Relaxed structures: Cd2SeTe

In strained Cd2SeTe, one Te atom in 8 was replaced by P or As. All runs used one cell of 32 atoms, in which the atoms and the lattice normal to the strained plane relaxed.

Cd2SeTe (P-4m2), under -2.4% of biaxial strain in the (001) plane, relaxed in PBEsol (VASP):
{"group": "P-4m2", "cell": {"a": 4.351, "c": 6.478}, "sites": [["Cd", "2g", 0, 0.5, 0.2667], ["Se", "1c", 0.5, 0.5, 0.5], ["Te", "1a", 0, 0, 0]]}

P substituting for Te in Cd2SeTe (P-4m2), under -2.4% of biaxial strain in the (001) plane, 1 in 8, relaxed in PBEsol (VASP):
{"group": "I-42m", "cell": {"a": 12.307, "c": 12.776}, "sites": [["Cd", "8i", 0.1119, 0.1119, 0.879], ["Cd", "8i", 0.1261, 0.1261, 0.3643], ["Cd", "16j", 0.1253, 0.3732, 0.6347], ["P", "2a", 0, 0, 0], ["Se", "16j", 0.0018, 0.2474, 0.7533], ["Te", "2b", 0, 0, 0.5], ["Te", "4c", 0, 0.5, 0], ["Te", "8i", 0.2478, 0.2478, 0.9981]]}

As substituting for Te in Cd2SeTe (P-4m2), under -2.4% of biaxial strain in the (001) plane, 1 in 8, relaxed in PBEsol (VASP):
{"group": "I-42m", "cell": {"a": 12.307, "c": 12.848}, "sites": [["As", "2a", 0, 0, 0], ["Cd", "8i", 0.1148, 0.1148, 0.874], ["Cd", "8i", 0.1262, 0.1262, 0.3655], ["Cd", "16j", 0.1256, 0.3742, 0.6341], ["Se", "16j", 0.0012, 0.2485, 0.7514], ["Te", "2b", 0, 0, 0.5], ["Te", "4c", 0, 0.5, 0], ["Te", "8i", 0.2476, 0.2476, 0.9987]]}
